Computed properties of Mn2FeNi9 (Cmmm)

The starting structure is that of MnNi3 (Pm-3m), with 1/3 of the Mn replaced by Fe in one ordered arrangement.

We optimised the atoms and lattice with plane-wave PBEsol in Quantum ESPRESSO, keeping the symmetry. We then ran all-electron LDA (FLEUR) on the result. For comparison we relaxed it with the machine-learned potential MACE-MPA-0.

Computing times, on virtual CPUs of a shared server
Method | k-points | One run
PBEsol (Quantum ESPRESSO) | 6×6×8 | 8.2 min on 16 CPUs
LDA (FLEUR) | 6×6×8 | not given
MACE-MPA-0 | n/a | under 1 s on 1 CPU
One run is the wall time to compute the 12-atom cell from scratch, at fixed geometry with those k-points, plus any analysis of its bands, orbitals and charges, which differs between methods.

The density of states is a broadened average over interpolated bands, and can be 20% or more from the value at the Fermi level itself. The formation energy's elemental references include antiferromagnetic fcc Mn. The spins were started parallel, and another order may lie lower. The k-mesh alone can make changes of about 3% in the density of states, so its trend here is hardly resolved.

Property | Method and value
Formation energy (eV/atom) | PBEsol gives −0.094, MACE-MPA-0 gives −0.120
Spin moment per atom (μB) | PBEsol gives 1.22, LDA gives 1.11
Volume per atom (Å³) | PBEsol gives 10.74, MACE-MPA-0 gives 11.34
Bulk modulus (GPa) | MACE-MPA-0 gives 199
Density of states within 0.4 eV of E_F (states/eV per atom) | PBEsol gives 0.86, LDA gives 1.01

It has no band gap in PBEsol, and the states at the Fermi level are mainly Ni d.

At 0 K, MACE-MPA-0 finds no imaginary vibration in a supercell of 24 atoms.

The crystal is orthorhombic, Cmmm (No. 65), with a = 4.948 Å, b = 14.855 Å, c = 3.507 Å. Its sites are Mn 4i (0, 0.3328, 0); Fe 2a (0, 0, 0); Ni 4i (0, 0.1652, 0), 8q (0.248, 0.0823, 1/2), 4f (1/4, 1/4, 1/2), 2b (0, 1/2, 0).